Relaxed structures: InGa5P4As2

In InGa5P4As2, one Ga atom in 10 (site 1 of 3) was replaced by Si, Zn or Sn. All runs used one cell of 24 atoms, in which the atoms and the lattice relaxed.

InGa5P4As2 (C222), relaxed in r2SCAN:
{"group": "C222", "cell": {"a": 5.602, "b": 16.766, "c": 5.602}, "sites": [["As", "4k", 0.25, 0.25, 0.2448], ["Ga", "2d", 0, 0, 0.5], ["Ga", "4g", 0, 0.1638, 0], ["Ga", "4h", 0, 0.3342, 0.5], ["In", "2b", 0, 0.5, 0], ["P", "8l", 0.2387, 0.0859, 0.7372]]}

InGa5P4As2 (C222), relaxed in PBEsol:
{"group": "C222", "cell": {"a": 5.589, "b": 16.716, "c": 5.589}, "sites": [["As", "4k", 0.25, 0.25, 0.2447], ["Ga", "2d", 0, 0, 0.5], ["Ga", "4g", 0, 0.1635, 0], ["Ga", "4h", 0, 0.3342, 0.5], ["In", "2b", 0, 0.5, 0], ["P", "8l", 0.2389, 0.0858, 0.7372]]}

InGa5P4As2 (C222), relaxed in r2SCAN+D3(BJ):
{"group": "C222", "cell": {"a": 5.576, "b": 16.688, "c": 5.576}, "sites": [["As", "4k", 0.25, 0.25, 0.2447], ["Ga", "2d", 0, 0, 0.5], ["Ga", "4g", 0, 0.1637, 0], ["Ga", "4h", 0, 0.3341, 0.5], ["In", "2b", 0, 0.5, 0], ["P", "8l", 0.2387, 0.0859, 0.7371]]}

Si substituting for Ga (site 1 of 3) in InGa5P4As2 (C222), 1 in 10, relaxed in r2SCAN:
24
Lattice="5.5952 0.0077 5.5951 -5.6724 -0.0108 5.6724 2.8029 -8.276 -0.0169" pbc="T T T"
As 1.399 -4.136 1.434
In -0.036 -8.273 2.837
Ga 2.789 -5.591 2.8
Ga -0.002 -2.725 2.828
As -1.41 -4.187 4.234
As 4.176 -4.121 4.164
P 1.393 -6.781 4.317
P 1.293 -1.376 4.278
Ga 2.743 -8.252 5.628
Si -0.055 -5.59 5.642
Ga 5.585 -5.517 5.595
Ga 2.764 -2.721 5.6
Ga -2.85 -2.773 5.673
Ga -5.652 -0.03 5.665
P -1.504 -6.805 6.947
P 4.109 -6.844 6.939
As 1.329 -4.176 7.024
P -1.396 -1.415 6.974
P 4.243 -1.409 6.967
In -0.069 -8.273 8.441
Ga 2.75 -5.608 8.437
Ga -0.082 -2.733 8.441
P 1.394 -6.862 9.931
P 1.292 -1.448 9.905

Si substituting for Ga (site 1 of 3) in InGa5P4As2 (C222), 1 in 10, relaxed in PBEsol:
24
Lattice="5.5825 0.0079 5.5821 -5.6602 -0.0113 5.6598 2.7962 -8.2498 -0.0167" pbc="T T T"
As 1.396 -4.123 1.431
In -0.038 -8.247 2.833
Ga 2.783 -5.575 2.794
Ga -0.002 -2.713 2.823
As -1.408 -4.172 4.222
As 4.166 -4.107 4.155
P 1.391 -6.762 4.306
P 1.29 -1.366 4.267
Ga 2.736 -8.226 5.616
Si -0.056 -5.572 5.629
Ga 5.572 -5.502 5.582
Ga 2.756 -2.708 5.587
Ga -2.842 -2.765 5.661
Ga -5.64 -0.035 5.651
P -1.503 -6.788 6.932
P 4.102 -6.824 6.924
As 1.326 -4.161 7.009
P -1.394 -1.408 6.958
P 4.232 -1.403 6.952
In -0.068 -8.247 8.421
Ga 2.742 -5.596 8.418
Ga -0.082 -2.721 8.421
P 1.389 -6.843 9.91
P 1.291 -1.444 9.881

Si substituting for Ga (site 1 of 3) in InGa5P4As2 (C222), 1 in 10, relaxed in r2SCAN+D3(BJ):
24
Lattice="5.5686 0.0071 5.5676 -5.6496 -0.0093 5.6485 2.792 -8.2276 -0.0184" pbc="T T T"
As 1.393 -4.111 1.428
In -0.036 -8.224 2.824
Ga 2.777 -5.561 2.786
Ga -0.003 -2.709 2.816
As 4.156 -4.096 4.143
As -1.405 -4.162 4.214
P 1.387 -6.739 4.297
P 1.285 -1.366 4.259
Ga 2.729 -8.203 5.6
Si -0.055 -5.555 5.616
Ga 5.559 -5.485 5.567
Ga -2.839 -2.758 5.647
Ga 2.751 -2.705 5.573
Ga -5.628 -0.03 5.641
P -1.498 -6.763 6.915
P 4.089 -6.802 6.904
P -1.392 -1.406 6.941
P 4.223 -1.401 6.933
As 1.323 -4.15 6.993
In -0.07 -8.224 8.402
Ga 2.736 -5.577 8.397
Ga -0.084 -2.716 8.402
P 1.386 -6.82 9.886
P 1.283 -1.44 9.859

Zn substituting for Ga (site 1 of 3) in InGa5P4As2 (C222), 1 in 10, relaxed in r2SCAN:
24
Lattice="5.5513 -0.0015 5.5354 -5.6089 0.0008 5.593 2.7918 -8.4499 -0.0138" pbc="T T T"
Ga 2.787 -8.441 0.006
As 1.394 -4.221 1.423
In 5.546 -8.448 2.742
In 0.008 -8.448 2.795
Ga 2.778 -5.72 2.768
Ga -0.028 -2.771 2.785
As 4.165 -4.224 4.11
P 1.45 -6.988 4.246
As -1.409 -4.208 4.174
P 1.322 -1.464 4.239
Ga 5.553 -5.64 5.536
Ga -0.025 -0.006 5.544
Zn -0.029 -5.716 5.563
Ga -2.825 -2.794 5.573
Ga 2.767 -2.818 5.556
P -1.499 -6.984 6.885
P 4.092 -6.992 6.866
P 4.209 -1.451 6.855
P -1.366 -1.441 6.892
As 1.349 -4.213 6.959
Ga 2.746 -5.689 8.332
Ga -0.03 -2.765 8.343
P 1.403 -6.988 9.799
P 1.274 -1.427 9.808

Zn substituting for Ga (site 1 of 3) in InGa5P4As2 (C222), 1 in 10, relaxed in PBEsol:
24
Lattice="5.53 -0.0005 5.5178 -5.5897 0.0014 5.5777 2.7814 -8.4308 -0.0156" pbc="T T T"
Ga 2.778 -8.422 0.005
As 1.389 -4.21 1.42
In 5.524 -8.429 2.732
In 0.008 -8.428 2.784
Ga 2.767 -5.712 2.758
Ga -0.03 -2.762 2.778
As 4.148 -4.213 4.094
P 1.437 -6.968 4.236
As -1.399 -4.205 4.168
P 1.317 -1.458 4.226
Zn -0.029 -5.704 5.545
Ga 5.531 -5.628 5.517
Ga 2.755 -2.812 5.54
Ga -0.027 -0.005 5.527
Ga -2.815 -2.786 5.555
P 4.076 -6.975 6.843
P 4.19 -1.445 6.834
P -1.49 -6.964 6.86
As 1.335 -4.209 6.932
P -1.364 -1.434 6.872
Ga 2.735 -5.675 8.306
Ga -0.029 -2.754 8.316
P 1.394 -6.972 9.768
P 1.269 -1.42 9.777

Zn substituting for Ga (site 1 of 3) in InGa5P4As2 (C222), 1 in 10, relaxed in r2SCAN+D3(BJ):
24
Lattice="5.5232 -0.0009 5.5096 -5.5794 0.0013 5.5658 2.7773 -8.4144 -0.0144" pbc="T T T"
Ga 2.773 -8.405 0.005
As 1.386 -4.203 1.417
In 5.518 -8.412 2.728
In 0.008 -8.412 2.781
Ga 2.764 -5.696 2.754
Ga -0.028 -2.759 2.772
As 4.144 -4.206 4.09
P 1.442 -6.957 4.227
As -1.402 -4.192 4.154
P 1.315 -1.459 4.22
Zn -0.027 -5.688 5.535
Ga 5.525 -5.616 5.509
Ga -2.81 -2.782 5.546
Ga 2.754 -2.807 5.529
Ga -0.024 -0.005 5.518
P -1.491 -6.952 6.85
P 4.072 -6.961 6.832
P 4.188 -1.445 6.822
As 1.342 -4.197 6.926
P -1.358 -1.435 6.858
Ga 2.733 -5.664 8.292
Ga -0.028 -2.752 8.303
P 1.396 -6.958 9.752
P 1.268 -1.42 9.762

Sn substituting for Ga (site 1 of 3) in InGa5P4As2 (C222), 1 in 10, relaxed in r2SCAN:
24
Lattice="5.649 -0.0065 5.6308 -5.7244 0.0067 5.7064 2.853 -8.4046 -0.0191" pbc="T T T"
As 1.413 -4.187 1.432
Ga 2.838 -5.621 2.81
Ga -0.005 -2.732 2.809
In 2.831 -0.038 2.854
P 1.601 -7.05 4.193
As 4.259 -4.198 4.189
As -1.527 -4.099 4.169
P 1.351 -1.482 4.329
Ga 5.657 -5.623 5.628
Ga 2.837 -2.811 5.637
Ga 5.6 -0.012 5.634
Sn -0.042 -5.695 5.659
Ga -2.912 -2.737 5.7
Ga 0.016 -0.033 5.666
P 4.168 -6.949 6.985
P 4.275 -1.459 6.964
P -1.4 -1.414 7.019
P -1.645 -7.045 7.151
As 1.432 -4.123 7.178
In 2.788 -0.032 8.447
Ga 2.788 -5.679 8.484
Ga -0.064 -2.708 8.528
P 1.421 -6.944 9.986
P 1.28 -1.386 9.996

Sn substituting for Ga (site 1 of 3) in InGa5P4As2 (C222), 1 in 10, relaxed in PBEsol:
24
Lattice="5.67 0.0042 5.6492 -5.6637 -0.0061 5.6428 2.8257 -8.3927 0.003" pbc="T T T"
As 1.409 -4.203 1.434
Ga 2.83 -5.623 2.828
Ga 0.017 -2.719 2.791
In 2.849 -0.033 2.855
As -1.521 -4.105 4.111
P 1.556 -7.042 4.232
As 4.261 -4.203 4.205
P 1.367 -1.475 4.313
Ga 5.663 -5.61 5.649
Ga 2.876 -2.771 5.631
Ga 5.633 0.004 5.64
Sn -0.002 -5.588 5.652
Ga -2.873 -2.745 5.663
Ga 0.038 -0.037 5.656
P 4.191 -6.96 6.979
P -1.348 -1.446 6.982
P 4.318 -1.437 6.972
P -1.559 -7.041 7.068
As 1.517 -4.102 7.185
In 2.824 -0.028 8.445
Ga 2.831 -5.703 8.471
Ga -0.014 -2.709 8.504
P 1.465 -6.955 9.955
P 1.342 -1.409 9.964

Sn substituting for Ga (site 1 of 3) in InGa5P4As2 (C222), 1 in 10, relaxed in r2SCAN+D3(BJ):
24
Lattice="5.6226 -0.0061 5.6046 -5.7007 0.006 5.683 2.8397 -8.3563 -0.0194" pbc="T T T"
As 1.406 -4.162 1.426
Ga 2.825 -5.588 2.798
Ga -0.006 -2.714 2.798
In 2.819 -0.039 2.842
As -1.524 -4.075 4.149
P 1.592 -7.009 4.175
As 4.241 -4.173 4.169
P 1.344 -1.473 4.312
Sn -0.047 -5.663 5.633
Ga 5.631 -5.591 5.602
Ga 2.822 -2.798 5.612
Ga 0.015 -0.032 5.642
Ga 5.574 -0.013 5.607
Ga -2.901 -2.722 5.676
P 4.254 -1.451 6.932
P 4.147 -6.907 6.953
P -1.395 -1.406 6.987
P -1.64 -7.005 7.12
As 1.424 -4.101 7.147
Ga 2.773 -5.651 8.447
In 2.772 -0.033 8.409
Ga -0.066 -2.692 8.49
P 1.411 -6.903 9.943
P 1.272 -1.378 9.952
